Relaxed structures: Ga2AlSb3

In strained Ga2AlSb3, one Ga atom in 10 was replaced by Si or Zn. All runs used one cell of 30 atoms, in which the atoms and the lattice normal to the strained plane relaxed.

Si substituting for Ga in Ga2AlSb3 (I-4m2), under -1% of biaxial strain in the (001) plane, 1 in 10, relaxed in PBEsol (VASP):
30
Lattice="-8.5996 -4.2998 0 -4.2998 8.5996 0 2.1499 6.4497 -9.3269" pbc="T T T"
Al -6.441 6.443 -9.322
Al -2.186 6.434 -9.323
Al -6.414 10.765 -9.323
Al -2.159 10.756 -9.322
Sb -8.6 6.45 -7.755
Sb -0.013 6.467 -7.782
Sb -8.587 10.732 -7.782
Sb -4.314 6.439 -7.731
Sb -4.285 10.76 -7.731
Ga -8.612 4.291 -6.21
Ga -4.279 4.262 -6.214
Ga -0.021 4.337 -6.214
Ga -8.588 8.609 -6.21
Ga -4.3 8.6 -6.204
Sb -6.455 0.025 -4.655
Sb -6.445 4.275 -4.655
Sb -2.15 4.3 -4.658
Sb -6.446 8.565 -4.666
Sb -2.153 8.634 -4.666
Si -6.45 2.15 -3.121
Ga -2.159 2.13 -3.146
Ga -6.432 6.433 -3.09
Ga -10.768 6.466 -3.09
Ga -2.141 6.47 -3.146
Sb -8.631 -2.15 -1.565
Sb -4.324 2.146 -1.587
Sb -8.576 2.154 -1.587
Sb -8.6 6.45 -1.573
Sb -4.268 6.449 -1.565
Al -4.3 8.6 -0.003

Zn substituting for Ga in Ga2AlSb3 (I-4m2), under -1% of biaxial strain in the (001) plane, 1 in 10, relaxed in PBEsol (VASP):
30
Lattice="-8.5996 -4.2998 0 -4.2998 8.5996 0 2.1499 6.4497 -9.2328" pbc="T T T"
Sb -8.6 6.45 -7.679
Sb 0.008 6.44 -7.662
Sb -4.294 6.456 -7.688
Sb -4.306 10.744 -7.688
Sb -8.607 10.759 -7.662
Ga -8.579 4.306 -6.137
Ga -4.325 4.319 -6.13
Ga 0.025 4.281 -6.13
Ga -8.62 8.593 -6.137
Ga -4.3 8.6 -6.144
Sb -6.445 0.032 -4.587
Sb -6.454 4.268 -4.587
Sb -2.15 4.3 -4.621
Sb -6.456 8.619 -4.615
Sb -2.143 8.58 -4.615
Zn -6.45 2.15 -3.082
Ga -2.154 2.162 -3.064
Ga -6.463 6.447 -3.118
Ga -2.145 6.438 -3.064
Ga -10.736 6.452 -3.118
Sb -8.579 -2.146 -1.565
Sb -4.326 2.149 -1.579
Sb -8.573 2.15 -1.579
Sb -8.6 6.45 -1.554
Sb -4.32 6.446 -1.565
Al -8.603 0.017 -0.012
Al -4.281 0.02 -0.008
Al -8.618 4.279 -0.008
Al -4.296 4.283 -0.012
Al -4.3 8.6 -0.003
